Cubic Lu2Zr2Se7 from first principles

This crystal was modelled from La2Zr2O7 (Fd-3m) by replacing La by Lu, then replacing O by Se.

Structure relaxed by HSE06 in our DFT code. Also run on that structure: SCAN (VASP). Relaxed separately: r2SCAN (our DFT code) and the machine-learned potential SevenNet-l3i5.

Computing times, on virtual CPUs of a shared AMD EPYC server
Method | k-points | One run
HSE06 (our DFT code) | 3×3×3 | 54 s on 8 CPUs
HSE06 (VASP) | 2×2×2 | not given
r2SCAN (our DFT code) | 3×3×3 | 38 s on 2 CPUs
SCAN (VASP) | 3×3×3 | not given
TASK (VASP) | 3×3×3 | not given
revPBE0 (VASP) | 2×2×2 | not given
SevenNet-l3i5 | n/a | under 1 s on 1 CPU
One run is the wall time to compute the 22-atom cell from scratch, at fixed geometry with those k-points, plus any analysis of its bands, orbitals and charges, which differs between methods. Semilocal runs correct the energies, forces and stresses of HSE06 (VASP) for a coarse k-mesh, and a single run's time leaves them out.

A machine-learned potential finds that this structure, once disturbed, distorts and gains at least 58 meV per atom.

Cubic, Fd-3m (No. 227, origin choice 1), with a = 13.274 Å
Se 8a (0, 0, 0), 48f (0, 0, 0.2804)
Zr 16d (0.1250, 0.1250, 0.6250)
Lu 16c (0.1250, 0.1250, 0.1250)

Lu has 8 Se at 2.87 to 3.12 Å; Zr has 6 Se at 2.66 Å.

Property | Method and value
Band gap (eV) | HSE06 gives 0.78, r2SCAN gives 0.37, SCAN gives 0.35
Formation energy (eV/atom) | HSE06 gives −1.493, r2SCAN gives −1.511, SevenNet-l3i5 gives −1.328
Volume per atom (Å³) | HSE06 gives 26.58, r2SCAN gives 26.59, SevenNet-l3i5 gives 26.90
Bulk modulus (GPa) | SevenNet-l3i5 gives 72
Harmonic-mean electron mass (m_e) | r2SCAN gives 0.306
Shear modulus (GPa) | SevenNet-l3i5 gives 20

In HSE06 the gap is nearly direct; the valence edge is mainly Se p; the conduction edge is mainly Zr d. revPBE0 typically makes a semiconductor's gap 0.6 eV too wide. The hybrid revPBE0 in the program VASP disagrees on the band gap, giving 1.50 eV. Local-orbital PBEsol in the program CP2K disagrees on the band gap, giving 0.00 eV.

At 0 K, PBEsol in our DFT code finds it unstable, with imaginary vibration at the zone centre (down to 88i cm⁻¹).